Relaxed structures: K4NaCl5

One point defect at a time was put into K4NaCl5: K vacancy (site 2 of 2); Li interstitial. The perfect cell has 30 atoms. Its lattice was held, and the atoms relaxed.

K4NaCl5 (C2/m), relaxed in PBEsol (Quantum ESPRESSO):
{"group": "C2/m", "cell": {"a": 14.328, "b": 4.307, "c": 10.59, "beta": 119.54}, "sites": [["Cl", "2c", 0, 0, 0.5], ["Cl", "4i", 0.0902, 0.5, 0.9083], ["Cl", "4i", 0.1951, 0, 0.286], ["K", "4i", 0.1032, 0.5, 0.3996], ["K", "4i", 0.1971, 0, 0.8059], ["Na", "2a", 0, 0, 0]]}

A neutral K vacancy (site 2 of 2) in K4NaCl5 (C2/m), 30-atom cell, spin-polarized, relaxed in PBEsol (Quantum ESPRESSO):
29
Lattice="7.1642 -6.4609 0.004 7.1642 6.4609 0.004 -5.2257 0 9.2111" pbc="T T T"
Na 7.195 -2.154 0.006
Na 7.105 2.229 0.003
Na 7.105 6.386 0.003
Cl 5.404 -4.313 0.855
Cl 5.404 0.006 0.855
Cl 5.42 4.307 0.878
K 3.319 -2.154 1.732
K 10.493 -0.038 1.738
K 3.328 2.192 1.734
Cl 8.455 -2.154 2.633
Cl 1.317 -0.003 2.647
Cl 8.481 2.157 2.651
K 6.569 -4.303 3.728
K 6.569 -0.004 3.728
K 6.57 4.307 3.711
Cl 4.549 -2.154 4.469
Cl 11.709 -0.011 4.595
Cl 4.544 2.165 4.591
K 2.64 -4.238 5.541
K 2.64 -0.069 5.541
K 2.507 4.307 5.541
Cl 0.617 -2.154 6.605
Cl 7.895 0.095 6.589
Cl 0.73 2.058 6.585
K -1.408 0.058 7.427
K 5.756 2.096 7.431
Cl 3.712 4.307 8.347
Cl 3.57 -4.41 8.437
Cl 3.57 0.102 8.437

A neutral Li interstitial in K4NaCl5 (C2/m), 30-atom cell, relaxed in PBEsol (Quantum ESPRESSO):
31
Lattice="7.1642 -6.4609 0.004 7.1642 6.4609 0.004 -5.2257 0 9.2111" pbc="T T T"
Na 7.109 -2.167 0.08
Na 7.109 2.167 0.08
Na -0.216 0 0.44
Cl 5.282 -4.3 0.973
Cl 5.429 0 0.98
Cl 5.282 4.3 0.973
K 3.278 -2.074 1.815
K 3.278 2.074 1.815
K 10.37 0 1.893
Cl 8.4 -2.248 2.606
Cl 8.4 2.248 2.606
Cl 1.221 0 2.818
K 6.625 0 3.729
K 6.443 -4.315 3.802
K 6.443 4.315 3.802
Cl 4.588 -2.067 4.65
Cl 4.588 2.067 4.65
Cl 11.482 0 4.996
K 2.468 -4.039 5.369
K 2.468 4.039 5.369
K 2.555 0 5.63
Cl 7.994 0 6.622
Cl 0.625 -2.174 6.669
Cl 0.625 2.174 6.669
Li 10.257 0 7.074
K 5.766 -2.132 7.501
K 5.766 2.132 7.501
K -1.119 0 7.576
Cl 3.638 -4.547 8.281
Cl 3.638 4.547 8.281
Cl 3.692 0 8.439
